Crystal record: Pb2PdO3 (Immm)

Pb2PdO3 was built from Sr2PdO3 (Immm) by replacing Sr by Pb.

How was it computed?
VASP relaxed the cell in PBE, with PBE PAW potentials (O, Pd, Pb_d), a 520 eV cutoff, Gaussian smearing of 0.1 eV. A copy was also relaxed with the machine-learned potential MACE-MPA-0.

Computing times, on virtual CPUs of a shared server
Method | k-points | One run
PBE (VASP) | 10×10×10 | 2.7 min on 2 CPUs
rSCAN (VASP) | 10×10×10 | 2.7 min on 6 CPUs
MACE-MPA-0 | n/a | under 1 s on 1 CPU
One run is the wall time to compute the 6-atom cell from scratch, at fixed geometry with those k-points, plus any analysis of its bands, orbitals and charges, which differs between methods.

A machine-learned potential finds that this structure, once disturbed, distorts and gains at least 88 meV per atom. The density of states is a broadened average over interpolated bands, and can be 20% or more from the value at the Fermi level itself.

Where are the atoms?
data_Pb2PdO3
_symmetry_space_group_name_H-M 'Immm'
_symmetry_Int_Tables_number 71
_cell_length_a 3.622
_cell_length_b 4.077
_cell_length_c 13.073
_cell_angle_alpha 90
_cell_angle_beta 90
_cell_angle_gamma 90
loop_
_atom_site_label
_atom_site_fract_x
_atom_site_fract_y
_atom_site_fract_z
O1 0 0 0.1581
O2 0 0.5 0
Pb1 0 0 0.3518
Pd1 0 0 0

What does the calculation predict?
Property | PBE | MACE-MPA-0
Formation energy (eV/atom) | −0.781 | −0.914
Volume per atom (Å³) | 16.09 | 16.15
Density of states at E_F (states/eV per atom) | 0.15 | n/a
Highest phonon at Γ (cm⁻¹) | 550 | 497

It has no band gap in PBE, and the states at the Fermi level are mainly Pd d and O p.

What is known of its stability?
At 0 K, PBE finds it unstable, with imaginary vibration at the zone centre (down to 173i cm⁻¹).